S2MoO9 (P-3m1)

S2MoO9 was modelled from W2MoO9 (P-3m1; itself made from WO3 by substitution) by replacing W by Re, then replacing Re by S.

The geometry is from PBEsol (VASP, 520 eV cutoff) under symmetry constraints. Single-point runs followed with SCAN (VASP). Values from the machine-learned potential MACE-MPA-0 follow a separate relaxation.

Computing times, on virtual CPUs of a shared server
Method | k-points | One run
PBEsol (VASP) | 7×7×5 | 2.5 min on 1 CPU
SCAN (VASP) | 7×7×5 | 3.2 min on 2 CPUs
MACE-MPA-0 | n/a | under 1 s on 1 CPU
One run is the wall time to compute the 12-atom cell from scratch, at fixed geometry with those k-points, plus any analysis of its bands, orbitals and charges, which differs between methods.

A machine-learned potential finds that this structure, once disturbed, distorts and gains at least 696 meV per atom. The density of states is a broadened average over interpolated bands, and can be 20% or more from the value at the Fermi level itself. The orbitals' densities at the program's own Fermi level add up to more than the PBEsol density of states. Two such values in three are over 10% too low, and some by half. The formation energy's elemental references include the S8 molecule.

The crystal is trigonal (P-3m1). Its primitive cell in POSCAR format:
S2MoO9
1.0
0 4.2406 2.4483
0 -4.2406 2.4483
5.9722 0 0
O Mo S
9 1 2
Direct
0.5 0 0
0.5 0.5 0
0 0.5 0
0.1791 0.3582 0.317
0.1791 0.8209 0.317
0.6418 0.8209 0.317
0.8209 0.6418 0.683
0.8209 0.1791 0.683
0.3582 0.1791 0.683
0 0 0.5
0.6667 0.3333 0.8396
0.3333 0.6667 0.1604

Property | Method and value
Formation energy (eV/atom) | PBEsol gives −0.812
Volume per atom (Å³) | PBEsol gives 10.33, MACE-MPA-0 gives 11.13
Bulk modulus (GPa) | MACE-MPA-0 gives 149
Density of states within 0.4 eV of E_F (states/eV per atom) | PBEsol gives 0.21, SCAN gives 0.15

It has no band gap in PBEsol, and the states at the Fermi level are mainly O p.

At 0 K, MACE-MPA-0 finds it unstable, with imaginary vibration at the zone centre (down to 521i cm⁻¹).